Relaxed structures: Zn2SeTe

The amount of Bi in Zn2SeTe was varied, by putting it in place of one Se atom in cells of 28 and 16 atoms. In each cell the atoms and the lattice relaxed.

Bi substituting for Se in Zn2SeTe (R3m), 14.3% Bi, spin-polarized, relaxed in PBEsol (GPAW):
{"group": "R3", "cell": {"a": 11.046, "c": 20.263}, "sites": [["Bi", "3a", 0, 0, 0.3377], ["Se", "9b", 0.0431, 0.8109, 0.0055], ["Se", "9b", 0.1431, 0.4351, 0.337], ["Te", "3a", 0, 0, 0.8392], ["Te", "9b", 0.0484, 0.8053, 0.5064], ["Te", "9b", 0.1407, 0.426, 0.8393], ["Zn", "3a", 0, 0, 0.4707], ["Zn", "3a", 0, 0, 0.9691], ["Zn", "9b", 0.0432, 0.8055, 0.6363], ["Zn", "9b", 0.0472, 0.8119, 0.1258], ["Zn", "9b", 0.1326, 0.4145, 0.9703], ["Zn", "9b", 0.1435, 0.4303, 0.457]]}

Bi substituting for Se in Zn2SeTe (R3m), 25% Bi, spin-polarized, relaxed in PBEsol (GPAW):
{"group": "R3m", "cell": {"a": 8.432, "c": 20.177}, "sites": [["Bi", "3a", 0, 0, 0.1226], ["Se", "9b", 0.1671, 0.3342, 0.4564], ["Te", "3a", 0, 0, 0.6237], ["Te", "9b", 0.0032, 0.5016, 0.625], ["Zn", "3a", 0, 0, 0.2545], ["Zn", "3a", 0, 0, 0.7539], ["Zn", "9b", 0.0012, 0.5006, 0.2441], ["Zn", "9b", 0.1738, 0.3476, 0.0896]]}
